Relaxed structures: ZrS2

Films of ZrS2 with (010) faces were cut to different thicknesses. Each has the bulk's composition, and bare surfaces. The in-plane lattice was held at the bulk's, and all atoms relaxed.

The (010) surface of ZrS2 (P21/c), 6.3 Å film, relaxed in PBEsol (Quantum ESPRESSO):
12
Lattice="6.3001 -0.0006 0 -0.9762 5.9626 0 0 0 18.5659" pbc="T T F"
S 3.438 5.301 6.786
Zr 1.404 4.044 7.102
S 5.886 2.42 7.518
S 2.771 2.258 7.976
S 0.27 5.561 8.489
Zr 4.407 4.119 8.765
Zr 0.917 1.843 9.801
S 5.054 0.401 10.077
S 2.553 3.704 10.59
S -0.562 3.542 11.048
Zr 3.92 1.918 11.464
S 1.886 0.661 11.78

The (010) surface of ZrS2 (P21/c), 9.5 Å film, relaxed in PBEsol (Quantum ESPRESSO):
18
Lattice="6.3001 -0.0006 0 -0.9762 5.9626 0 0 0 21.7391" pbc="T T F"
S 3.413 5.343 6.768
Zr 1.355 4.098 7.024
S 5.84 2.499 7.555
S 2.744 2.387 8.013
S 0.248 5.602 8.43
Zr 4.337 4.25 8.825
Zr 0.905 1.848 9.749
S 5.009 0.499 10.127
S 2.566 3.574 10.763
S -0.584 3.575 10.977
S 1.859 0.499 11.612
Zr 4.055 1.847 11.99
Zr 1.187 4.251 12.915
S 3.398 5.602 13.309
S 5.894 2.386 13.726
S 2.69 2.499 14.184
Zr 4.505 4.098 14.716
S 0.262 5.344 14.972

The (010) surface of ZrS2 (P21/c), 12.7 Å film, relaxed in PBEsol (Quantum ESPRESSO):
24
Lattice="6.3001 -0.0006 0 -0.9762 5.9626 0 0 0 24.9124" pbc="T T F"
S 3.43 5.295 6.774
Zr 1.367 4.062 7.027
S 5.855 2.457 7.554
S 2.757 2.345 8.009
S 0.264 5.546 8.456
Zr 4.347 4.203 8.834
Zr 0.923 1.822 9.744
S 5.03 0.455 10.116
S 2.626 3.491 10.783
S 5.724 3.497 11.022
S 1.9 0.468 11.576
Zr 4.124 1.716 12.057
Zr 1.2 4.246 12.855
S 3.424 5.494 13.337
S -0.4 2.465 13.89
S 2.697 2.471 14.129
S 0.294 5.507 14.797
Zr 4.401 4.14 15.169
Zr 0.976 1.759 16.078
S 5.059 0.416 16.456
S 2.567 3.617 16.903
S -0.531 3.505 17.359
Zr 3.957 1.9 17.886
S 1.894 0.667 18.139
